Relaxed structures: Fe2Co4AlGa

In Fe2Co4AlGa, every Ga atom was replaced by Si, Zn, Ge or In. Each began in the structure of Fe2Co4AlGa, and the atoms and the lattice relaxed within its symmetry.

Fe2Co4AlGa (P4/nmm), spin-polarized, relaxed in r2SCAN (VASP):
{"group": "P4/nmm", "origin": 2, "cell": {"a": 4.003, "c": 11.337}, "sites": [["Al", "2c", 0.25, 0.25, 0.8754], ["Co", "2a", 0.25, 0.75, 0], ["Co", "2b", 0.25, 0.75, 0.5], ["Co", "4f", 0.25, 0.75, 0.2492], ["Fe", "2c", 0.25, 0.25, 0.1248], ["Fe", "2c", 0.25, 0.25, 0.6252], ["Ga", "2c", 0.25, 0.25, 0.3746]]}

Fe2Co4AlGa (P4/nmm), spin-polarized, relaxed in PBEsol (VASP):
{"group": "P4/nmm", "origin": 2, "cell": {"a": 3.983, "c": 11.251}, "sites": [["Al", "2c", 0.25, 0.25, 0.8753], ["Co", "2a", 0.25, 0.75, 0], ["Co", "2b", 0.25, 0.75, 0.5], ["Co", "4f", 0.25, 0.75, 0.2494], ["Fe", "2c", 0.25, 0.25, 0.1249], ["Fe", "2c", 0.25, 0.25, 0.6251], ["Ga", "2c", 0.25, 0.25, 0.3748]]}

Fe2Co4AlSi (P4/nmm), spin-polarized, relaxed in PBEsol (VASP):
{"group": "P4/nmm", "origin": 2, "cell": {"a": 3.95, "c": 11.197}, "sites": [["Al", "2c", 0.25, 0.25, 0.873], ["Co", "2a", 0.25, 0.75, 0], ["Co", "2b", 0.25, 0.75, 0.5], ["Co", "4f", 0.25, 0.75, 0.2566], ["Fe", "2c", 0.25, 0.25, 0.1255], ["Fe", "2c", 0.25, 0.25, 0.6235], ["Si", "2c", 0.25, 0.25, 0.376]]}

Fe2Co4AlZn (P4/nmm), spin-polarized, relaxed in PBEsol (VASP):
{"group": "P4/nmm", "origin": 2, "cell": {"a": 3.966, "c": 11.239}, "sites": [["Al", "2c", 0.25, 0.25, 0.8755], ["Co", "2a", 0.25, 0.75, 0], ["Co", "2b", 0.25, 0.75, 0.5], ["Co", "4f", 0.25, 0.75, 0.2481], ["Fe", "2c", 0.25, 0.25, 0.1271], ["Fe", "2c", 0.25, 0.25, 0.623], ["Zn", "2c", 0.25, 0.25, 0.3743]]}

Fe2Co4AlGe (P4/nmm), spin-polarized, relaxed in r2SCAN (VASP):
{"group": "P4/nmm", "origin": 2, "cell": {"a": 4.012, "c": 11.37}, "sites": [["Al", "2c", 0.25, 0.25, 0.8752], ["Co", "2a", 0.25, 0.75, 0], ["Co", "2b", 0.25, 0.75, 0.5], ["Co", "4f", 0.25, 0.75, 0.2514], ["Fe", "2c", 0.25, 0.25, 0.1234], ["Fe", "2c", 0.25, 0.25, 0.6265], ["Ge", "2c", 0.25, 0.25, 0.3744]]}

Fe2Co4AlGe (P4/nmm), spin-polarized, relaxed in PBEsol (VASP):
{"group": "P4/nmm", "origin": 2, "cell": {"a": 3.988, "c": 11.279}, "sites": [["Al", "2c", 0.25, 0.25, 0.8752], ["Co", "2a", 0.25, 0.75, 0], ["Co", "2b", 0.25, 0.75, 0.5], ["Co", "4f", 0.25, 0.75, 0.2515], ["Fe", "2c", 0.25, 0.25, 0.1231], ["Fe", "2c", 0.25, 0.25, 0.6267], ["Ge", "2c", 0.25, 0.25, 0.3745]]}

Fe2Co4AlIn (P4/nmm), spin-polarized, relaxed in PBEsol (VASP):
{"group": "P4/nmm", "origin": 2, "cell": {"a": 4.043, "c": 11.679}, "sites": [["Al", "2c", 0.25, 0.25, 0.8812], ["Co", "2a", 0.25, 0.75, 0], ["Co", "2b", 0.25, 0.75, 0.5], ["Co", "4f", 0.25, 0.75, 0.2348], ["Fe", "2c", 0.25, 0.25, 0.1185], ["Fe", "2c", 0.25, 0.25, 0.6309], ["In", "2c", 0.25, 0.25, 0.3684]]}

Fe2Co4AlSi (P4/nmm), held on the lattice of Fe2Co4AlGa, spin-polarized, relaxed in r2SCAN (VASP):
{"group": "P4/nmm", "origin": 2, "cell": {"a": 4.003, "c": 11.338}, "sites": [["Al", "2c", 0.25, 0.25, 0.873], ["Co", "2a", 0.25, 0.75, 0], ["Co", "2b", 0.25, 0.75, 0.5], ["Co", "4f", 0.25, 0.75, 0.2568], ["Fe", "2c", 0.25, 0.25, 0.1258], ["Fe", "2c", 0.25, 0.25, 0.6235], ["Si", "2c", 0.25, 0.25, 0.3759]]}

Fe2Co4AlSi (P4/nmm), held on the lattice of Fe2Co4AlGa, spin-polarized, relaxed in PBEsol (VASP):
{"group": "P4/nmm", "origin": 2, "cell": {"a": 3.983, "c": 11.251}, "sites": [["Al", "2c", 0.25, 0.25, 0.8729], ["Co", "2a", 0.25, 0.75, 0], ["Co", "2b", 0.25, 0.75, 0.5], ["Co", "4f", 0.25, 0.75, 0.2569], ["Fe", "2c", 0.25, 0.25, 0.1256], ["Fe", "2c", 0.25, 0.25, 0.6234], ["Si", "2c", 0.25, 0.25, 0.376]]}
